Hexagonal AgCdC12 from first principles

AgCdC12 was modelled from LiCdC12 (P6/mmm; itself made from LiC6 by substitution) by replacing Li by Ag.

VASP relaxed the cell in PBEsol, with PBE PAW potentials (C, Ag, Cd), a 520 eV cutoff, Gaussian smearing of 0.1 eV. A copy was also relaxed with the machine-learned potential PET-OMAD-S.

Computing times, on virtual CPUs of a shared server
Method | k-points | One run
PBEsol (VASP) | 9×9×3 | 2.9 min on 1 CPU
r2SCAN (VASP) | 9×9×3 | 4.1 min on 2 CPUs
PET-OMAD-S | n/a | under 1 s on 1 CPU
One run is the wall time to compute the 14-atom cell from scratch, at fixed geometry with those k-points, plus any analysis of its bands, orbitals and charges, which differs between methods.

A machine-learned potential finds that this structure, once disturbed, distorts and gains at least 60 meV per atom. The density of states is a broadened average over interpolated bands, and can be 20% or more from the value at the Fermi level itself. The formation energy's elemental references include diamond-cubic C.

Hexagonal, P6/mmm (No. 191), with a = 4.255 Å, c = 12.822 Å
Ag 1a (0, 0, 0)
C 12n (0, 0.3334, 0.2307)
Cd 1b (0, 0, 1/2)

At 0 K, PET-OMAD-S finds it unstable, with imaginary vibration at the zone centre (down to 41i cm⁻¹). In PBEsol it is unstable against its elements.

Formation energy (eV/atom): PBEsol gives 0.224, PET-OMAD-S gives 0.221
Volume per atom (Å³): PBEsol gives 14.36, PET-OMAD-S gives 14.39
Density of states within 0.4 eV of E_F (states/eV per atom): PBEsol gives 0.08

It has no band gap in PBEsol, and the states at the Fermi level are mainly Ag s and C p. Local-orbital PBE in the program SIESTA disagrees on the volume per atom, giving 15.61 Å³. PBE in the program GPAW has no result, as it relaxes the crystal to another structure.